Relaxed structures: VMo2TaS8

One point defect at a time was put into VMo2TaS8: S vacancy (next to 2 Mo and 1 V); Mo vacancy (site 1 of 2); Mo vacancy (site 2 of 2). The perfect cell has 24 atoms. Its lattice was held, and the atoms relaxed.

VMo2TaS8 (Pmm2), relaxed in r2SCAN+D3(BJ):
{"group": "Pmm2", "cell": {"a": 3.213, "b": 12.107, "c": 5.577}, "sites": [["Mo", "1b", 0, 0.5, 0.3357], ["Mo", "1c", 0.5, 0, 0.1641], ["S", "2g", 0, 0.1236, 0.3384], ["S", "2g", 0, 0.3705, 0.6643], ["S", "2h", 0.5, 0.1219, 0.8259], ["S", "2h", 0.5, 0.3724, 0.1713], ["Ta", "1d", 0.5, 0.5, 0.831], ["V", "1a", 0, 0, 0.6693]]}

VMo2TaS8 (Pmm2), relaxed in rVV10:
{"group": "Pmm2", "cell": {"a": 3.258, "b": 12.21, "c": 5.655}, "sites": [["Mo", "1b", 0, 0.5, 0.3348], ["Mo", "1c", 0.5, 0, 0.1647], ["S", "2g", 0, 0.1246, 0.3386], ["S", "2g", 0, 0.3698, 0.6641], ["S", "2h", 0.5, 0.1227, 0.8264], ["S", "2h", 0.5, 0.3713, 0.1709], ["Ta", "1d", 0.5, 0.5, 0.8317], ["V", "1a", 0, 0, 0.669]]}

A neutral S vacancy (next to 2 Mo and 1 V) in VMo2TaS8 (Pmm2), 24-atom cell, relaxed in r2SCAN+D3(BJ):
23
Lattice="-6.4268 0 0 3.2134 0 5.5771 0 12.1074 0" pbc="T T T"
Ta -4.818 6.046 0.946
Ta -1.609 6.046 0.946
S -4.819 10.565 0.903
S -1.608 10.565 0.903
S -4.815 1.466 1.009
S -1.612 1.466 1.009
V 0 12.028 1.692
S -3.213 4.48 1.881
S 0 4.481 1.879
S -3.213 7.615 1.882
S 0 7.61 1.883
V -3.213 12.065 1.889
S 0 10.958 3.63
S -3.213 1.515 3.71
Mo -3.213 6.047 3.714
Mo 0 6.042 3.715
S -3.213 10.584 3.721
S -1.608 4.5 4.633
S 1.608 4.5 4.633
S -1.605 7.592 4.63
S 1.605 7.592 4.63
Mo -1.657 0.009 4.701
Mo 1.657 0.009 4.701

A neutral S vacancy (next to 2 Mo and 1 V) in VMo2TaS8 (Pmm2), 24-atom cell, relaxed in rVV10:
23
Lattice="-6.5158 0 0 3.2579 0 5.6547 0 12.2098 0" pbc="T T T"
S -4.888 10.654 0.915
S -1.628 10.654 0.915
S -4.882 1.489 1.017
S -1.634 1.489 1.017
Ta -4.887 6.097 0.959
Ta -1.629 6.097 0.959
V 0 12.138 1.728
S -3.258 4.51 1.91
S 0 4.508 1.908
S -3.258 7.686 1.911
S 0 7.685 1.913
V -3.258 12.169 1.905
S 0 11.016 3.682
S -3.258 1.536 3.757
Mo -3.258 6.098 3.773
Mo 0 6.092 3.772
S -3.258 10.669 3.763
S -1.63 4.525 4.701
S 1.63 4.525 4.701
S -1.626 7.668 4.697
S 1.626 7.668 4.697
Mo -1.675 0.012 4.76
Mo 1.675 0.012 4.76

A neutral Mo vacancy (site 1 of 2) in VMo2TaS8 (Pmm2), 24-atom cell, spin-polarized, relaxed in r2SCAN+D3(BJ):
{"group": "Amm2", "cell": {"a": 12.107, "b": 6.427, "c": 11.154}, "sites": [["Mo", "2a", 0, 0, 0.1608], ["Mo", "4e", 0.5, 0.2497, 0.0858], ["S", "4c", 0.0846, 0, 0.8139], ["S", "4c", 0.1214, 0, 0.337], ["S", "4c", 0.3723, 0, 0.6681], ["S", "4c", 0.3725, 0, 0.1681], ["S", "8f", 0.1286, 0.2362, 0.0753], ["S", "8f", 0.3704, 0.2499, 0.4214], ["Ta", "2b", 0.5, 0, 0.3381], ["Ta", "2b", 0.5, 0, 0.8377], ["V", "4d", 0, 0.2421, 0.4316]]}

A neutral Mo vacancy (site 1 of 2) in VMo2TaS8 (Pmm2), 24-atom cell, spin-polarized, relaxed in rVV10:
{"group": "Amm2", "cell": {"a": 12.21, "b": 6.516, "c": 11.309}, "sites": [["Mo", "2a", 0, 0, 0.1594], ["Mo", "4e", 0.5, 0.2497, 0.087], ["S", "4c", 0.0854, 0, 0.8139], ["S", "4c", 0.1222, 0, 0.3351], ["S", "4c", 0.3712, 0, 0.6691], ["S", "4c", 0.3716, 0, 0.1691], ["S", "8f", 0.1293, 0.2378, 0.0744], ["S", "8f", 0.3697, 0.2499, 0.4223], ["Ta", "2b", 0.5, 0, 0.3386], ["Ta", "2b", 0.5, 0, 0.8382], ["V", "4d", 0, 0.2413, 0.4306]]}

A neutral Mo vacancy (site 2 of 2) in VMo2TaS8 (Pmm2), 24-atom cell, relaxed in r2SCAN+D3(BJ) (doubtful: the cell, or its vacuum, may be too small for this result):
23
Lattice="-6.4268 0 0 3.2134 0 5.5771 0 12.1074 0" pbc="T T T"
Ta -4.961 6.152 0.927
Ta -1.483 6.152 0.927
S -4.829 1.471 0.965
S -1.614 1.471 0.965
S -4.83 10.631 0.965
S -1.614 10.631 0.965
S -0.008 7.9 1.604
S -3.222 4.607 1.783
S -3.222 7.669 1.834
V -3.222 12.091 1.833
V -0.008 12.103 1.845
S -0.008 4.748 2.194
S -3.222 1.457 3.66
S -0.008 1.494 3.688
Mo -3.222 6.13 3.731
S -3.222 10.59 3.684
S -0.008 10.602 3.683
S -1.514 7.413 4.478
S 1.497 7.413 4.478
Mo -1.613 12.095 4.654
Mo 1.597 12.095 4.654
S -2.176 4.26 4.835
S 2.159 4.26 4.835

A neutral Mo vacancy (site 2 of 2) in VMo2TaS8 (Pmm2), 24-atom cell, relaxed in rVV10 (doubtful: the cell, or its vacuum, may be too small for this result):
23
Lattice="-6.5158 0 0 3.2579 0 5.6547 0 12.2098 0" pbc="T T T"
S -4.895 1.493 0.963
S -1.637 1.493 0.963
Ta -5.028 6.202 0.961
Ta -1.505 6.202 0.961
S -4.896 10.713 0.962
S -1.636 10.713 0.962
S -0.008 7.971 1.65
S -3.266 4.636 1.822
V -3.266 12.194 1.847
S -3.266 7.744 1.876
V -0.008 12.208 1.859
S -0.008 4.771 2.235
S -3.266 1.48 3.695
S -0.008 1.521 3.724
S -3.266 10.669 3.721
S -0.008 10.682 3.72
Mo -3.266 6.185 3.795
S -1.532 7.481 4.561
S 1.516 7.481 4.561
Mo -1.635 12.199 4.702
Mo 1.619 12.199 4.702
S -2.199 4.292 4.91
S 2.182 4.292 4.91
